Relaxed structures: MgZnRh4O8

In MgZnRh4O8, every Mg atom was replaced by Ca, Cu or Cd. Each began in the structure of MgZnRh4O8, and the atoms and the lattice relaxed within its symmetry.

ZnCuRh4O8 (F-43m), relaxed in PBE (VASP):
{"group": "F-43m", "cell": {"a": 8.612}, "sites": [["Cu", "4b", 0, 0, 0.5], ["O", "16e", 0.1145, 0.1145, 0.1145], ["O", "16e", 0.1377, 0.1377, 0.6377], ["Rh", "16e", 0.1252, 0.1252, 0.8748], ["Zn", "4c", 0.25, 0.25, 0.25]]}

ZnCdRh4O8 (F-43m), held on the lattice of MgZnRh4O8, relaxed in PBE (VASP):
{"group": "F-43m", "cell": {"a": 8.62}, "sites": [["Cd", "4b", 0, 0, 0.5], ["O", "16e", 0.1143, 0.1143, 0.1143], ["O", "16e", 0.1423, 0.1423, 0.6423], ["Rh", "16e", 0.1249, 0.1249, 0.8751], ["Zn", "4c", 0.25, 0.25, 0.25]]}
